Relaxed structures: TiVO4

The crystal structure of TiVO4 was changed from Cm to Pmn21 or F222. The composition was held, and the atoms and the lattice relaxed within each structure's symmetry.

TiVO4 (Pmn21), spin-polarized, relaxed in PBE (Quantum ESPRESSO):
{"group": "Pmn2_1", "cell": {"a": 3.841, "b": 3.709, "c": 9.642}, "sites": [["O", "2a", 0, 0.2468, 0.4641], ["O", "2a", 0, 0.2528, 0.0425], ["O", "2a", 0, 0.7468, 0.2955], ["O", "2a", 0, 0.7512, 0.7022], ["Ti", "2a", 0, 0.2467, 0.2421], ["V", "2a", 0, 0.7151, 0.5035]]}

TiVO4 (I-4m2), spin-polarized, unstable to distortion according to a learned potential, relaxed in PBE (Quantum ESPRESSO):
{"group": "I-4m2", "cell": {"a": 3.77, "c": 9.562}, "sites": [["O", "4e", 0, 0, 0.2041], ["O", "4f", 0, 0.5, 0.0385], ["Ti", "2c", 0, 0.5, 0.25], ["V", "2a", 0, 0, 0]]}
